Relaxed structures: Pb3ZnS4

In Pb3ZnS4, every S atom was replaced by Se or Te. Each began in the structure of Pb3ZnS4, and the atoms and the lattice relaxed within its symmetry.

Pb3ZnS4 (R-3m), unstable to distortion according to a learned potential, relaxed in PBE (VASP):
{"group": "R-3m", "cell": {"a": 4.075, "c": 40.421}, "sites": [["Pb", "3b", 0, 0, 0.5], ["Pb", "6c", 0, 0, 0.2558], ["S", "6c", 0, 0, 0.122], ["S", "6c", 0, 0, 0.3654], ["Zn", "3a", 0, 0, 0]]}

Pb3ZnSe4 (R-3m), unstable to distortion according to a learned potential, relaxed in PBE (VASP):
{"group": "R-3m", "cell": {"a": 4.237, "c": 41.91}, "sites": [["Pb", "3b", 0, 0, 0.5], ["Pb", "6c", 0, 0, 0.2553], ["Se", "6c", 0, 0, 0.1222], ["Se", "6c", 0, 0, 0.3659], ["Zn", "3a", 0, 0, 0]]}

Pb3ZnTe4 (R-3m), unstable to distortion according to a learned potential, relaxed in PBE (VASP):
{"group": "R-3m", "cell": {"a": 4.491, "c": 44.439}, "sites": [["Pb", "3b", 0, 0, 0.5], ["Pb", "6c", 0, 0, 0.2546], ["Te", "6c", 0, 0, 0.1227], ["Te", "6c", 0, 0, 0.367], ["Zn", "3a", 0, 0, 0]]}

Pb3ZnSe4 (R-3m), held on the lattice of Pb3ZnS4, relaxed in PBE (VASP):
{"group": "R-3m", "cell": {"a": 4.075, "c": 40.417}, "sites": [["Pb", "3b", 0, 0, 0.5], ["Pb", "6c", 0, 0, 0.2556], ["Se", "6c", 0, 0, 0.122], ["Se", "6c", 0, 0, 0.3655], ["Zn", "3a", 0, 0, 0]]}
